Relaxed structures: La4PtZn3

One point defect at a time was put into La4PtZn3: La-on-Zn antisite (14-fold site); Pt vacancy. The perfect cell has 32 atoms. Its lattice was held, and the atoms relaxed.

La4PtZn3 (P4/mmm), relaxed in r2SCAN:
{"group": "P4/mmm", "cell": {"a": 3.744, "c": 14.83}, "sites": [["La", "2g", 0, 0, 0.1164], ["La", "2g", 0, 0, 0.3742], ["Pt", "1c", 0.5, 0.5, 0], ["Zn", "1d", 0.5, 0.5, 0.5], ["Zn", "2h", 0.5, 0.5, 0.2504]]}

La4PtZn3 (P4/mmm), relaxed in PBEsol:
{"group": "P4/mmm", "cell": {"a": 3.688, "c": 14.585}, "sites": [["La", "2g", 0, 0, 0.1162], ["La", "2g", 0, 0, 0.3745], ["Pt", "1c", 0.5, 0.5, 0], ["Zn", "1d", 0.5, 0.5, 0.5], ["Zn", "2h", 0.5, 0.5, 0.2503]]}

La4PtZn3 (P4/mmm), relaxed in r2SCAN+rVV10:
{"group": "P4/mmm", "cell": {"a": 3.724, "c": 14.732}, "sites": [["La", "2g", 0, 0, 0.1167], ["La", "2g", 0, 0, 0.3742], ["Pt", "1c", 0.5, 0.5, 0], ["Zn", "1d", 0.5, 0.5, 0.5], ["Zn", "2h", 0.5, 0.5, 0.2502]]}

A neutral La-on-Zn antisite (14-fold site) in La4PtZn3 (P4/mmm), 32-atom cell, relaxed in r2SCAN:
{"group": "I4mm", "cell": {"a": 7.489, "c": 29.661}, "sites": [["La", "2a", 0, 0, 0.3872], ["La", "8c", 0.2329, 0.2329, 0.9404], ["La", "8c", 0.2365, 0.2365, 0.5639], ["La", "8c", 0.24, 0.24, 0.8043], ["La", "8c", 0.2419, 0.2419, 0.1895], ["Pt", "2a", 0, 0, 0.2657], ["Pt", "2a", 0, 0, 0.7296], ["Pt", "4b", 0, 0.5, 0.2479], ["Zn", "2a", 0, 0, 0.0135], ["Zn", "2a", 0, 0, 0.1144], ["Zn", "2a", 0, 0, 0.4932], ["Zn", "2a", 0, 0, 0.6349], ["Zn", "2a", 0, 0, 0.8705], ["Zn", "4b", 0, 0.5, 0.0016], ["Zn", "4b", 0, 0.5, 0.1243], ["Zn", "4b", 0, 0.5, 0.3755]]}

A neutral La-on-Zn antisite (14-fold site) in La4PtZn3 (P4/mmm), 32-atom cell, relaxed in PBEsol:
{"group": "I4mm", "cell": {"a": 7.377, "c": 29.17}, "sites": [["La", "2a", 0, 0, 0.3858], ["La", "8c", 0.2339, 0.2339, 0.9401], ["La", "8c", 0.2357, 0.2357, 0.564], ["La", "8c", 0.2389, 0.2389, 0.8044], ["La", "8c", 0.2398, 0.2398, 0.1898], ["Pt", "2a", 0, 0, 0.2641], ["Pt", "2a", 0, 0, 0.7315], ["Pt", "4b", 0, 0.5, 0.2477], ["Zn", "2a", 0, 0, 0.0131], ["Zn", "2a", 0, 0, 0.1143], ["Zn", "2a", 0, 0, 0.4932], ["Zn", "2a", 0, 0, 0.6354], ["Zn", "2a", 0, 0, 0.8714], ["Zn", "4b", 0, 0.5, 0.0015], ["Zn", "4b", 0, 0.5, 0.1248], ["Zn", "4b", 0, 0.5, 0.3751]]}

A neutral La-on-Zn antisite (14-fold site) in La4PtZn3 (P4/mmm), 32-atom cell, relaxed in r2SCAN+rVV10:
{"group": "I4mm", "cell": {"a": 7.448, "c": 29.464}, "sites": [["La", "2a", 0, 0, 0.3869], ["La", "8c", 0.2324, 0.2324, 0.9404], ["La", "8c", 0.2351, 0.2351, 0.5639], ["La", "8c", 0.2393, 0.2393, 0.8044], ["La", "8c", 0.2406, 0.2406, 0.1894], ["Pt", "2a", 0, 0, 0.2647], ["Pt", "2a", 0, 0, 0.7303], ["Pt", "4b", 0, 0.5, 0.2478], ["Zn", "2a", 0, 0, 0.0142], ["Zn", "2a", 0, 0, 0.1138], ["Zn", "2a", 0, 0, 0.4928], ["Zn", "2a", 0, 0, 0.6356], ["Zn", "2a", 0, 0, 0.8704], ["Zn", "4b", 0, 0.5, 0.0016], ["Zn", "4b", 0, 0.5, 0.1245], ["Zn", "4b", 0, 0.5, 0.3753]]}

A neutral Pt vacancy in La4PtZn3 (P4/mmm), 32-atom cell, relaxed in r2SCAN:
{"group": "I4/mmm", "cell": {"a": 7.489, "c": 29.661}, "sites": [["La", "16m", 0.2484, 0.2484, 0.0583], ["La", "16m", 0.2485, 0.2485, 0.1869], ["Pt", "2a", 0, 0, 0], ["Pt", "4c", 0, 0.5, 0], ["Zn", "4d", 0, 0.5, 0.25], ["Zn", "4e", 0, 0, 0.1234], ["Zn", "4e", 0, 0, 0.2516], ["Zn", "4e", 0, 0, 0.3761], ["Zn", "8g", 0, 0.5, 0.1246]]}

A neutral Pt vacancy in La4PtZn3 (P4/mmm), 32-atom cell, relaxed in PBEsol:
{"group": "I4/mmm", "cell": {"a": 7.377, "c": 29.17}, "sites": [["La", "16m", 0.2459, 0.2459, 0.313], ["La", "16m", 0.2496, 0.2496, 0.442], ["Pt", "2b", 0, 0, 0.5], ["Pt", "4c", 0, 0.5, 0], ["Zn", "4d", 0, 0.5, 0.25], ["Zn", "4e", 0, 0, 0.1258], ["Zn", "4e", 0, 0, 0.2462], ["Zn", "4e", 0, 0, 0.3784], ["Zn", "8g", 0, 0.5, 0.1243]]}

A neutral Pt vacancy in La4PtZn3 (P4/mmm), 32-atom cell, relaxed in r2SCAN+rVV10:
{"group": "I4/mmm", "cell": {"a": 7.448, "c": 29.464}, "sites": [["La", "16m", 0.2459, 0.2459, 0.1869], ["La", "16m", 0.2498, 0.2498, 0.0583], ["Pt", "2a", 0, 0, 0], ["Pt", "4c", 0, 0.5, 0], ["Zn", "4d", 0, 0.5, 0.25], ["Zn", "4e", 0, 0, 0.1216], ["Zn", "4e", 0, 0, 0.2539], ["Zn", "4e", 0, 0, 0.3744], ["Zn", "8g", 0, 0.5, 0.1244]]}
